Relaxed structures: CdZnO2

Superlattices of CdZnO2 and CdMgO2 were built with (001) interfaces. Each has n planes of Zn and then n of Mg, and n was varied. Each stands free: its atoms and lattice relaxed, so the two kinds of layer share one in-plane lattice. The two pure crystals are given unstrained, in the same structure.

Cd2MgZnO4 (P-4m2), 1 + 1 superlattice, relaxed in PBEsol:
{"group": "P-4m2", "cell": {"a": 3.368, "c": 9.742}, "sites": [["Cd", "2e", 0, 0, 0.2505], ["Mg", "1b", 0.5, 0.5, 0], ["O", "2g", 0, 0.5, 0.1081], ["O", "2g", 0, 0.5, 0.6073], ["Zn", "1c", 0.5, 0.5, 0.5]]}

Cd2MgZnO4 (P-4m2), 2 + 2 superlattice, relaxed in PBEsol:
{"group": "P-4m2", "cell": {"a": 3.367, "c": 19.487}, "sites": [["Cd", "1a", 0, 0, 0], ["Cd", "1d", 0, 0, 0.5], ["Cd", "2e", 0, 0, 0.2505], ["Mg", "2f", 0.5, 0.5, 0.1253], ["O", "2g", 0, 0.5, 0.1793], ["O", "2g", 0, 0.5, 0.4289], ["O", "2g", 0, 0.5, 0.6784], ["O", "2g", 0, 0.5, 0.9288], ["Zn", "2f", 0.5, 0.5, 0.3753]]}
